VNbC2 (P-6)

VNbC2 was modelled from VTaC2 (P-6; itself made from TaN by substitution) by replacing Ta by Nb.

GPAW relaxed the cell in PBEsol, with GPAW's PBE PAW data sets, plane waves to 500 eV, Gaussian smearing of 0.1 eV. A copy was also relaxed with the machine-learned potential PET-OMAD-S.

Computing times, on virtual CPUs of a shared server
Method | k-points | One run
PBEsol (GPAW) | 7×7×6 | 4.3 min on 2 CPUs
revTPSS (VASP) | 7×7×6 | not given
PET-OMAD-S | n/a | under 1 s on 1 CPU
One run is the wall time to compute the 12-atom cell from scratch, at fixed geometry with those k-points, plus any analysis of its bands, orbitals and charges, which differs between methods.

The density of states is a broadened average over interpolated bands, and can be 20% or more from the value at the Fermi level itself. The formation energy's elemental references include diamond-cubic C.

{"space_group": "P-6 (No. 174)", "abc_angstrom": [5.141, 5.141, 5.787], "angles": [90, 90, 120], "sites": [["C", "6l", 0.0078, 0.385, 0.2391], ["V", "2g", 0, 0, 0.2823], ["V", "1c", 0.3333, 0.6667, 0], ["Nb", "1e", 0.6667, 0.3333, 0], ["Nb", "1d", 0.3333, 0.6667, 0.5], ["Nb", "1f", 0.6667, 0.3333, 0.5]]}

Property | PBEsol | PET-OMAD-S
Formation energy (eV/atom) | 0.008 | −0.053
Volume per atom (Å³) | 11.04 | 10.96
Bulk modulus (GPa) | n/a | 253
Density of states within 0.4 eV of E_F (states/eV per atom) | 0.53 | n/a

It has no band gap in PBEsol, and the states at the Fermi level are mainly V d and Nb d.

At 0 K, PET-OMAD-S finds no imaginary vibration in a supercell of 48 atoms.